Relaxed structures: AgPd3Au2Sn8

In AgPd3Au2Sn8, every Ag atom was replaced by Co, Ni or Cu. Each began in the structure of AgPd3Au2Sn8, and the atoms and the lattice relaxed within its symmetry.

AgPd3Au2Sn8 (Pm), relaxed in HSE06:
{"group": "Pm", "cell": {"a": 7.679, "b": 4.364, "c": 9.695, "beta": 104.93}, "sites": [["Ag", "1b", 0.5994, 0.5, 0.2951], ["Au", "1a", 0.9943, 0, 0.9976], ["Au", "1b", 0.4997, 0.5, 0.0003], ["Pd", "1a", 0.1043, 0, 0.2987], ["Pd", "1a", 0.9006, 0, 0.7017], ["Pd", "1b", 0.3994, 0.5, 0.703], ["Sn", "1a", 0.2005, 0, 0.6024], ["Sn", "1a", 0.3667, 0, 0.1408], ["Sn", "1a", 0.6151, 0, 0.8455], ["Sn", "1a", 0.8156, 0, 0.4089], ["Sn", "1b", 0.1153, 0.5, 0.8436], ["Sn", "1b", 0.2986, 0.5, 0.4066], ["Sn", "1b", 0.6983, 0.5, 0.6054], ["Sn", "1b", 0.8922, 0.5, 0.1504]]}

CoPd3Au2Sn8 (Pm), relaxed in PBEsol:
{"group": "Pm", "cell": {"a": 7.465, "b": 4.285, "c": 9.478, "beta": 105.14}, "sites": [["Au", "1a", 0.0019, 0, 0.0021], ["Au", "1b", 0.499, 0.5, 0.0062], ["Co", "1b", 0.5998, 0.5, 0.2953], ["Pd", "1a", 0.0982, 0, 0.2976], ["Pd", "1a", 0.8996, 0, 0.7022], ["Pd", "1b", 0.4035, 0.5, 0.7049], ["Sn", "1a", 0.1965, 0, 0.5948], ["Sn", "1a", 0.3965, 0, 0.1656], ["Sn", "1a", 0.6164, 0, 0.8465], ["Sn", "1a", 0.7858, 0, 0.3915], ["Sn", "1b", 0.1154, 0.5, 0.8459], ["Sn", "1b", 0.3121, 0.5, 0.3962], ["Sn", "1b", 0.6978, 0.5, 0.5885], ["Sn", "1b", 0.8775, 0.5, 0.1628]]}

CoPd3Au2Sn8 (Pm), relaxed in HSE06:
{"group": "Pm", "cell": {"a": 7.476, "b": 4.295, "c": 9.511, "beta": 105.0}, "sites": [["Au", "1a", 0.0021, 0, 0.0025], ["Au", "1b", 0.4978, 0.5, 0.0059], ["Co", "1b", 0.6007, 0.5, 0.2956], ["Pd", "1a", 0.0982, 0, 0.2976], ["Pd", "1a", 0.8996, 0, 0.7024], ["Pd", "1b", 0.4034, 0.5, 0.7046], ["Sn", "1a", 0.1966, 0, 0.5935], ["Sn", "1a", 0.4003, 0, 0.1693], ["Sn", "1a", 0.615, 0, 0.8446], ["Sn", "1a", 0.7858, 0, 0.3918], ["Sn", "1b", 0.1144, 0.5, 0.844], ["Sn", "1b", 0.3122, 0.5, 0.3961], ["Sn", "1b", 0.6976, 0.5, 0.587], ["Sn", "1b", 0.8766, 0.5, 0.1653]]}

NiPd3Au2Sn8 (Pm), relaxed in PBEsol:
{"group": "Pm", "cell": {"a": 7.513, "b": 4.303, "c": 9.469, "beta": 105.55}, "sites": [["Au", "1a", 0.0006, 0, 0.0003], ["Au", "1b", 0.5006, 0.5, 0.0079], ["Ni", "1b", 0.5993, 0.5, 0.2962], ["Pd", "1a", 0.0988, 0, 0.2983], ["Pd", "1a", 0.8986, 0, 0.7003], ["Pd", "1b", 0.4041, 0.5, 0.7049], ["Sn", "1a", 0.1975, 0, 0.5975], ["Sn", "1a", 0.3909, 0, 0.1626], ["Sn", "1a", 0.6158, 0, 0.8462], ["Sn", "1a", 0.7891, 0, 0.392], ["Sn", "1b", 0.1169, 0.5, 0.8454], ["Sn", "1b", 0.3099, 0.5, 0.3974], ["Sn", "1b", 0.6974, 0.5, 0.5909], ["Sn", "1b", 0.8803, 0.5, 0.1603]]}

NiPd3Au2Sn8 (Pm), relaxed in HSE06:
{"group": "Pm", "cell": {"a": 7.549, "b": 4.313, "c": 9.53, "beta": 105.74}, "sites": [["Au", "1a", 0.0003, 0, 0.0003], ["Au", "1b", 0.4998, 0.5, 0.0077], ["Ni", "1b", 0.5988, 0.5, 0.2973], ["Pd", "1a", 0.0979, 0, 0.2987], ["Pd", "1a", 0.8998, 0, 0.6997], ["Pd", "1b", 0.4052, 0.5, 0.7041], ["Sn", "1a", 0.198, 0, 0.597], ["Sn", "1a", 0.3915, 0, 0.1652], ["Sn", "1a", 0.6161, 0, 0.8441], ["Sn", "1a", 0.7894, 0, 0.3927], ["Sn", "1b", 0.1177, 0.5, 0.8434], ["Sn", "1b", 0.3096, 0.5, 0.3978], ["Sn", "1b", 0.6973, 0.5, 0.5897], ["Sn", "1b", 0.8787, 0.5, 0.1622]]}

CuPd3Au2Sn8 (Pm), relaxed in PBEsol:
{"group": "Pm", "cell": {"a": 7.568, "b": 4.326, "c": 9.482, "beta": 105.29}, "sites": [["Au", "1a", 0.999, 0, 0.9982], ["Au", "1b", 0.5039, 0.5, 0.0091], ["Cu", "1b", 0.599, 0.5, 0.2948], ["Pd", "1a", 0.1008, 0, 0.2992], ["Pd", "1a", 0.8976, 0, 0.6987], ["Pd", "1b", 0.4016, 0.5, 0.7051], ["Sn", "1a", 0.1986, 0, 0.6003], ["Sn", "1a", 0.3808, 0, 0.1536], ["Sn", "1a", 0.615, 0, 0.8479], ["Sn", "1a", 0.7957, 0, 0.3955], ["Sn", "1b", 0.1176, 0.5, 0.8455], ["Sn", "1b", 0.3065, 0.5, 0.4005], ["Sn", "1b", 0.6971, 0.5, 0.5974], ["Sn", "1b", 0.887, 0.5, 0.1542]]}

CuPd3Au2Sn8 (Pm), relaxed in HSE06:
{"group": "Pm", "cell": {"a": 7.606, "b": 4.342, "c": 9.563, "beta": 105.2}, "sites": [["Au", "1a", 0.9985, 0, 0.9982], ["Au", "1b", 0.5039, 0.5, 0.0087], ["Cu", "1b", 0.5993, 0.5, 0.2947], ["Pd", "1a", 0.1021, 0, 0.3001], ["Pd", "1a", 0.897, 0, 0.6984], ["Pd", "1b", 0.4009, 0.5, 0.7046], ["Sn", "1a", 0.198, 0, 0.6], ["Sn", "1a", 0.3795, 0, 0.1536], ["Sn", "1a", 0.6145, 0, 0.846], ["Sn", "1a", 0.7984, 0, 0.3977], ["Sn", "1b", 0.117, 0.5, 0.8438], ["Sn", "1b", 0.3067, 0.5, 0.4024], ["Sn", "1b", 0.6962, 0.5, 0.5967], ["Sn", "1b", 0.888, 0.5, 0.155]]}
